Trigonal Y2ZnPt3 from first principles

This crystal was modelled from Y2IrNi3 (R-3m) by replacing Ir by Zn, then replacing Ni by Pt.

Method
The geometry is from PBEsol (our DFT code, 420 eV cutoff) under symmetry constraints. Values from the hybrid HSE06 (our DFT code), the machine-learned potential PET-OMat-S and r2SCAN (our DFT code) follow a separate relaxation.

Computing times, on virtual CPUs of a shared AMD EPYC server
Method | k-points | One run
PBEsol (our DFT code) | 8×8×8 | 23 s on 1 CPU
r2SCAN (our DFT code) | 8×8×8 | 26 s on 1 CPU
MS1 (VASP) | 8×8×8 | not given
HSE06 (our DFT code) | 7×7×7 | 38 s on 6 CPUs
HISS (our DFT code) | 7×7×7 | 31 s on 6 CPUs
PET-OMat-S | n/a | under 1 s on 1 CPU
One run is the wall time to compute the 6-atom cell from scratch, at fixed geometry with those k-points, plus any analysis of its bands, orbitals and charges, which differs between methods.

HSE06 tends to make a metal's bands too wide and its moments too large, so a GGA is often nearer to measurement. The density of states is a broadened average over interpolated bands, and can be 20% or more from the value at the Fermi level itself.

Structure
The crystal is trigonal (R-3m). Its primitive cell in extended XYZ format, in Å:
6
Lattice="2.7434 1.5839 4.1389 -2.7434 1.5839 4.1389 0 -3.1678 4.1389" pbc="T T T"
Pt 0 -1.584 2.069
Pt 1.372 0.792 2.069
Pt -1.372 0.792 2.069
Y 0 0 4.643
Y 0 0 7.773
Zn 0 0 0

Stability
At 0 K, PBEsol finds no imaginary vibration at the zone centre.

Properties
Formation energy (eV/atom): PBEsol gives −1.028, HSE06 gives −1.163, PET-OMat-S gives −1.027, r2SCAN gives −1.104
Volume per atom (Å³): PBEsol gives 17.98, HSE06 gives 18.44, PET-OMat-S gives 18.75, r2SCAN gives 18.39
Bulk modulus (GPa): PBEsol gives 155, HSE06 gives 145, PET-OMat-S gives 134, r2SCAN gives 150
Density of states at E_F (states/eV per atom): PBEsol gives 0.47, HSE06 gives 0.38, r2SCAN gives 0.45
Shear modulus (GPa): PBEsol gives 65, HSE06 gives 56, PET-OMat-S gives 56, r2SCAN gives 59
Debye temperature from elasticity (K): PBEsol gives 287, HSE06 gives 269, PET-OMat-S gives 269, r2SCAN gives 276

It has no band gap in PBEsol. It has none in HSE06 or HISS either.